Computed properties of CaIn2Te4 (Cccm)

The starting structure is a calculated one from the Alexandria database (agm003450030).

r2SCAN: meta-GGA DFT (our DFT code), gave the structure
HSE06: hybrid DFT (our DFT code), at the r2SCAN geometry
PBEsol: plane-wave DFT (our DFT code), relaxed for itself

Computing times, on virtual CPUs of a shared AMD EPYC server
Method | k-points | One run
r2SCAN (our DFT code) | 5×5×3 | 84 s on 2 CPUs
PBEsol (our DFT code) | 5×5×3 | 94 s on 1 CPU
LAK (VASP) | 5×5×3 | not given
TASK (VASP) | 5×5×3 | not given
HSE06 (our DFT code) | 3×3×2 | 79 s on 2 CPUs
HSE03+SOC (our DFT code) | 3×3×2 | 2 min on 12 CPUs
One run is the wall time to compute the 14-atom cell from scratch, at fixed geometry with those k-points, plus any analysis of its bands, orbitals and charges, which differs between methods.

Spin-orbit coupling is left out of the properties listed below, though the crystal holds Te. For the thermal conductivity, force constants were fitted to randomly displaced supercells, with k-meshes of their own, for the phonons' Boltzmann equation with three-phonon, four-phonon and isotope scattering. The crystal is perfect, ordered and at its 0 K volume, and conduction and scattering by electrons are left out. With r2SCAN or PBEsol, half of about 90 measured crystals came within a fifth and nine in ten within a factor of 2, not counting the softest and most anharmonic, for which no value is given. Heat that tunnels between modes is added, by Wigner's formula. Where vibrations are sensitive to thermal motion, as here, PBEsol has typically come out a sixth too low. A learned potential lacks long-range dipole forces, and is typically 10 to 25% from DFT.

Orthorhombic, Cccm (No. 66), with a = 7.213 Å, b = 11.618 Å, c = 11.654 Å
Ca 4a (0, 0, 1/4)
In 8l (0.003, 0.7297, 0)
Te 8k (1/4, 1/4, 0.3136), 8l (0.219, 0.0661, 0)

Property | Method and value
Band gap (eV) | r2SCAN gives 1.15, HSE06 gives 1.54, PBEsol gives 0.72
Formation energy (eV/atom) | r2SCAN gives −0.834, PBEsol gives −0.646
Volume per atom (Å³) | r2SCAN gives 34.88, PBEsol gives 32.92
Mean lattice thermal conductivity at 300 K (W/(m K)) | r2SCAN gives 0.590, PBEsol gives 0.773

In r2SCAN the gap is indirect; the valence edge is mainly Te p; the conduction edge is mainly In s and Te p.

At 0 K, r2SCAN finds no imaginary vibration at the zone centre.